Crystal record: Tb2Co14Al3 (R-3m)

The starting structure is that of Pr2Co14Al3 (R-3m), with Pr replaced by Tb.

VASP relaxed the atoms and the lattice in PBE, with PBE PAW potentials (Al, Co, Tb_3), a 520 eV cutoff, Gaussian smearing of 0.1 eV and 4×4×4 k-points along the computed cell's own vectors. The spins are collinear and spin–orbit coupling is left out, so no moment has an orbital part. An atom's moment is the part within a sphere round it, so the atoms' moments needn't add up to the cell's. In a test, such moments on V to Ni lay typically 0.2 to 0.4 μB from measured ordered moments. In a test, a search of spin orders like the one below ended with antiparallel spins for three in four known antiferromagnets, and with parallel ones for seven in eight ferromagnets.

Computing times, on virtual CPUs of a shared Intel Xeon server
Method | k-points | Work | Runs | Total CPU time
PBE (VASP) | 4×4×4 | 1 cell of 19 atoms, relaxed | 4 | 1.7 h
A total includes any relaxation, mostly from another method's geometry, and further runs for band edges, spin states, other properties or references, whose cells and meshes can differ.

The 4f electrons of Tb are frozen in the core, as in Tb³⁺, so no computed moment includes theirs. By Hund's rules the free ion has 9 μB, from spin and orbit together, and a crystal's field can lower that. The PBE formation energy is against the pure elements, each relaxed by the same method, and has no fitted corrections. In a test on known compounds, such values lay typically 0.05 eV per atom from measured enthalpies, and over 0.18 in one case of ten. It doesn't show whether the crystal is stable against other compounds.

The crystal is trigonal (R-3m). Its 19-atom cell in POSCAR format:
Tb2Co14Al3
1.0
4.1706 2.4079 4.0998
-4.1706 2.4079 4.0998
0 -4.8158 4.0998
Al Co Tb
3 14 2
Direct
0 0.5 0
0 0 0.5
0.5 0 0
0.2918 0 0.7082
0.7082 0.2918 0
0 0.7082 0.2918
0.2918 0.7082 0
0 0.2918 0.7082
0.7082 0 0.2918
0.3468 0.8382 0.3468
0.3468 0.3468 0.8382
0.8382 0.3468 0.3468
0.6532 0.1618 0.6532
0.6532 0.6532 0.1618
0.1618 0.6532 0.6532
0.9074 0.9074 0.9074
0.0926 0.0926 0.0926
0.6568 0.6568 0.6568
0.3432 0.3432 0.3432

Spin moments in μB, without the 4f electrons of Tb, in the same order of atoms:
PBE: −0.04 −0.04 −0.04 1.22 1.22 1.22 1.22 1.22 1.22 1.25 1.25 1.25 1.25 1.25 1.25 1.42 1.42 −0.29 −0.29

Property | Method and value
Net spin moment of the 19-atom cell, without the 4f electrons of Tb | PBE gives 16.23 μB
Formation energy | PBE gives −0.197 eV/atom
Volume | PBE gives 13.00 Å³ per atom

In PBE the state given has parallel spins, and no gap or one of under 0.1 eV. Its spins started with sizes of 2.5 μB on Co. The crystal was first relaxed from a start with parallel spins, and two other patterns of signs were then tried at that geometry. The first state is the one given. The nearest other had antiparallel spins that cancel, and lay 134 meV per atom of Co above it. An order that wasn't tried may lie lower. The relaxation kept the symmetry of the atoms and their starting spins. Any distortions of under 0.02 Å were then averaged out.